Computed properties of InGaSeTe (P-6m2)

The starting structure is that of GaSe (P6_3/mmc), with 1/2 of the Ga replaced by In and 1/2 of the Se replaced by Te in one ordered arrangement.

GPAW relaxed the cell in PBE+D3(BJ), with GPAW's PBE PAW data sets, plane waves to 550 eV, Gaussian smearing of 0.02 eV, D3(BJ) dispersion. That geometry also served for r2SCAN+rVV10 (VASP). A copy was also relaxed with the machine-learned potential SevenNet-0+D3(BJ).

Computing times, on virtual CPUs of a shared server
Method | k-points | One run
PBE+D3(BJ) (GPAW) | 7×7×2 | 90 s on 2 CPUs
r2SCAN+rVV10 (VASP) | 7×7×2 | not given
SevenNet-0+D3(BJ) | n/a | under 1 s on 1 CPU
One run is the wall time to compute the 8-atom cell from scratch, at fixed geometry with those k-points, plus any analysis of its bands, orbitals and charges, which differs between methods.

Spin-orbit coupling is left out of the properties listed below, though the crystal holds Te.

data_InGaSeTe
_symmetry_space_group_name_H-M 'P-6m2'
_symmetry_Int_Tables_number 187
_cell_length_a 4.047
_cell_length_b 4.047
_cell_length_c 16.683
_cell_angle_alpha 90
_cell_angle_beta 90
_cell_angle_gamma 120
loop_
_atom_site_label
_atom_site_fract_x
_atom_site_fract_y
_atom_site_fract_z
Ga1 0.6667 0.3333 0.0739
Se1 0 0 0.1368
In1 0 0 0.4172
Te1 0.6667 0.3333 0.3252

Property | Method and value
Band gap (eV) | PBE+D3(BJ) gives 0.00, r2SCAN+rVV10 gives 0.18
Formation energy (eV/atom) | PBE+D3(BJ) gives −0.353, SevenNet-0+D3(BJ) gives −0.364
Volume per atom (Å³) | PBE+D3(BJ) gives 29.58, SevenNet-0+D3(BJ) gives 29.46
Bulk modulus (GPa) | PBE+D3(BJ) gives 28
Highest TO phonon at Γ (cm⁻¹) | PBE+D3(BJ) gives 277, SevenNet-0+D3(BJ) gives 245

It has no band gap in PBE+D3(BJ).

At 0 K, PBE+D3(BJ) finds no imaginary vibration at the zone centre, though SevenNet-0+D3(BJ) finds a vibration that is very soft or unstable.